Crystal record: EuCuC4 (I4/mmm)

The starting structure is that of NdNiB4 (I4/mmm), with Nd replaced by Eu, B replaced by C, and Ni replaced by Cu.

Method
VASP relaxed the atoms and the lattice in PBE+U, with PBE PAW potentials (C, Cu, Eu), a 520 eV cutoff, Gaussian smearing of 0.1 eV, U = 6 eV on Eu f and 5×5×5 k-points along the computed cell's own vectors. The spins are collinear and spin–orbit coupling is left out, so no moment has an orbital part. An atom's moment is the part within a sphere round it, so the atoms' moments needn't add up to the cell's. In a test, a search of spin orders like the one below ended with antiparallel spins for three in four known antiferromagnets, and with parallel ones for seven in eight ferromagnets.

Computing times, on virtual CPUs of a shared Intel Xeon server
Method | k-points | Work | Runs | Total CPU time
PBE+U (VASP) | 5×5×5 | 1 cell of 24 atoms, relaxed | 9 | 39 h
A total includes any relaxation, mostly from another method's geometry, and further runs for band edges, spin states, other properties or references, whose cells and meshes can differ.

A machine-learned potential finds that the relaxed structure, once disturbed, distorts and gains about 222 meV per atom or more. The atoms moved far, or the cell changed much in shape, as it relaxed. So its bonds may not be those of the starting structure. The PBE+U formation energy is against the pure elements, each relaxed by the same method, and has no fitted corrections. In a test on known compounds, such values lay typically 0.05 eV per atom from measured enthalpies, and over 0.18 in one case of ten.

Structure
The crystal is tetragonal (I4/mmm). Its 24-atom cell in JSON:
{"lattice_angstrom": [[-4.8883, 4.8883, 3.4669], [4.8883, -4.8883, 3.4669], [4.8883, 4.8883, -3.4669]], "species": ["C", "C", "C", "C", "C", "C", "C", "C", "C", "C", "C", "C", "C", "C", "C", "C", "Cu", "Cu", "Cu", "Cu", "Eu", "Eu", "Eu", "Eu"], "fractional": [[0.3246, 0.1681, 0.4928], [0.6754, 0.8319, 0.5072], [0.3246, 0.8319, 0.1565], [0.6754, 0.1681, 0.8435], [0.1681, 0.6754, 0.8435], [0.8319, 0.3246, 0.1565], [0.1681, 0.3246, 0.4928], [0.8319, 0.6754, 0.5072], [0.0978, 0.0978, 0.4935], [0.6043, 0.6043, 0.5065], [0.0978, 0.6043, 0.0], [0.6043, 0.0978, 0.0], [0.9022, 0.9022, 0.5065], [0.3957, 0.3957, 0.4935], [0.9022, 0.3957, 0.0], [0.3957, 0.9022, 0.0], [0.2646, 0.5, 0.7646], [0.7354, 0.5, 0.2354], [0.5, 0.7354, 0.2354], [0.5, 0.2646, 0.7646], [0.7709, 0.7709, 0.0], [0.2291, 0.2291, 0.0], [0.75, 0.25, 0.5], [0.25, 0.75, 0.5]]}

Spin moments in μB, in the same order of atoms:
PBE+U: −0.05 −0.05 −0.05 −0.05 −0.05 −0.05 −0.05 −0.05 −0.01 −0.01 −0.01 −0.01 −0.01 −0.01 −0.01 −0.01 −0.02 −0.02 −0.02 −0.02 6.80 6.80 6.69 6.69

Results
Property | Method and value
Net spin moment of the 24-atom cell | PBE+U gives 27.61 μB
Formation energy | PBE+U gives 0.736 eV/atom
Volume | PBE+U gives 13.81 Å³ per atom

In PBE+U the state given has parallel spins, and no gap or one of under 0.1 eV. Its spins started with sizes of 7 μB on Eu. The crystal was first relaxed from a start with parallel spins, and two other patterns of signs were then tried at that geometry. The first state is the one given. The nearest other had antiparallel spins that don't cancel, with a net moment of 0.52 μB for this cell, and lay 8 meV per atom of Eu above it. So small a difference leaves the true order open. The relaxation kept the symmetry of the atoms and their starting spins. Any distortions of under 0.02 Å were then averaged out.

As the formation energy is positive, the crystal is unstable against its elements in this method.